Relaxed structures: TaRuPtPd

In TaRuPtPd, every Ta atom was replaced by V, Nb or W. Each began in the structure of TaRuPtPd, and the atoms and the lattice relaxed within its symmetry.

TaRuPtPd (Pmmm), relaxed in TM (VASP):
{"group": "Pmmm", "cell": {"a": 3.824, "b": 3.871, "c": 4.029}, "sites": [["Pd", "1g", 0, 0.5, 0.5], ["Pt", "1d", 0.5, 0, 0.5], ["Ru", "1f", 0.5, 0.5, 0], ["Ta", "1a", 0, 0, 0]]}

TaRuPtPd (Pmmm), relaxed in HSE06 (our DFT code):
{"group": "Pmmm", "cell": {"a": 3.809, "b": 3.865, "c": 4.035}, "sites": [["Pd", "1g", 0, 0.5, 0.5], ["Pt", "1d", 0.5, 0, 0.5], ["Ru", "1f", 0.5, 0.5, 0], ["Ta", "1a", 0, 0, 0]]}

VRuPtPd (Pmmm), unstable to distortion according to a learned potential, relaxed in PBEsol (our DFT code):
{"group": "Pmmm", "cell": {"a": 3.729, "b": 3.776, "c": 3.923}, "sites": [["Pd", "1g", 0, 0.5, 0.5], ["Pt", "1d", 0.5, 0, 0.5], ["Ru", "1f", 0.5, 0.5, 0], ["V", "1a", 0, 0, 0]]}

VRuPtPd (Pmmm), unstable to distortion according to a learned potential, relaxed in TM (VASP):
{"group": "Pmmm", "cell": {"a": 3.737, "b": 3.789, "c": 3.941}, "sites": [["Pd", "1g", 0, 0.5, 0.5], ["Pt", "1d", 0.5, 0, 0.5], ["Ru", "1f", 0.5, 0.5, 0], ["V", "1a", 0, 0, 0]]}

VRuPtPd (Pmmm), unstable to distortion according to a learned potential, relaxed in HSE06 (our DFT code):
{"group": "Pmmm", "cell": {"a": 3.709, "b": 3.776, "c": 3.951}, "sites": [["Pd", "1g", 0, 0.5, 0.5], ["Pt", "1d", 0.5, 0, 0.5], ["Ru", "1f", 0.5, 0.5, 0], ["V", "1a", 0, 0, 0]]}

NbRuPtPd (Pmmm), relaxed in PBEsol (our DFT code):
{"group": "Pmmm", "cell": {"a": 3.817, "b": 3.853, "c": 4.021}, "sites": [["Nb", "1a", 0, 0, 0], ["Pd", "1g", 0, 0.5, 0.5], ["Pt", "1d", 0.5, 0, 0.5], ["Ru", "1f", 0.5, 0.5, 0]]}

NbRuPtPd (Pmmm), relaxed in TM (VASP):
{"group": "Pmmm", "cell": {"a": 3.827, "b": 3.868, "c": 4.031}, "sites": [["Nb", "1a", 0, 0, 0], ["Pd", "1g", 0, 0.5, 0.5], ["Pt", "1d", 0.5, 0, 0.5], ["Ru", "1f", 0.5, 0.5, 0]]}

NbRuPtPd (Pmmm), relaxed in HSE06 (our DFT code):
{"group": "Pmmm", "cell": {"a": 3.811, "b": 3.861, "c": 4.031}, "sites": [["Nb", "1a", 0, 0, 0], ["Pd", "1g", 0, 0.5, 0.5], ["Pt", "1d", 0.5, 0, 0.5], ["Ru", "1f", 0.5, 0.5, 0]]}

WRuPtPd (Pmmm), unstable to distortion according to a learned potential, relaxed in PBEsol (our DFT code):
{"group": "Pmmm", "cell": {"a": 3.781, "b": 3.826, "c": 4.003}, "sites": [["Pd", "1g", 0, 0.5, 0.5], ["Pt", "1d", 0.5, 0, 0.5], ["Ru", "1f", 0.5, 0.5, 0], ["W", "1a", 0, 0, 0]]}

WRuPtPd (Pmmm), unstable to distortion according to a learned potential, relaxed in TM (VASP):
{"group": "Pmmm", "cell": {"a": 3.792, "b": 3.841, "c": 4.013}, "sites": [["Pd", "1g", 0, 0.5, 0.5], ["Pt", "1d", 0.5, 0, 0.5], ["Ru", "1f", 0.5, 0.5, 0], ["W", "1a", 0, 0, 0]]}

WRuPtPd (Pmmm), unstable to distortion according to a learned potential, relaxed in HSE06 (our DFT code):
{"group": "Pmmm", "cell": {"a": 3.774, "b": 3.831, "c": 4.013}, "sites": [["Pd", "1g", 0, 0.5, 0.5], ["Pt", "1d", 0.5, 0, 0.5], ["Ru", "1f", 0.5, 0.5, 0], ["W", "1a", 0, 0, 0]]}

VRuPtPd (Pmmm), held on the lattice of TaRuPtPd, relaxed in r2SCAN (our DFT code):
{"group": "Pmmm", "cell": {"a": 3.824, "b": 3.88, "c": 4.044}, "sites": [["Pd", "1g", 0, 0.5, 0.5], ["Pt", "1d", 0.5, 0, 0.5], ["Ru", "1f", 0.5, 0.5, 0], ["V", "1a", 0, 0, 0]]}

VRuPtPd (Pmmm), held on the lattice of TaRuPtPd, relaxed in PBEsol (our DFT code):
{"group": "Pmmm", "cell": {"a": 3.814, "b": 3.857, "c": 4.019}, "sites": [["Pd", "1g", 0, 0.5, 0.5], ["Pt", "1d", 0.5, 0, 0.5], ["Ru", "1f", 0.5, 0.5, 0], ["V", "1a", 0, 0, 0]]}

VRuPtPd (Pmmm), held on the lattice of TaRuPtPd, relaxed in TM (VASP):
{"group": "Pmmm", "cell": {"a": 3.824, "b": 3.871, "c": 4.029}, "sites": [["Pd", "1g", 0, 0.5, 0.5], ["Pt", "1d", 0.5, 0, 0.5], ["Ru", "1f", 0.5, 0.5, 0], ["V", "1a", 0, 0, 0]]}

VRuPtPd (Pmmm), held on the lattice of TaRuPtPd, relaxed in HSE06 (our DFT code):
{"group": "Pmmm", "cell": {"a": 3.81, "b": 3.864, "c": 4.034}, "sites": [["Pd", "1g", 0, 0.5, 0.5], ["Pt", "1d", 0.5, 0, 0.5], ["Ru", "1f", 0.5, 0.5, 0], ["V", "1a", 0, 0, 0]]}
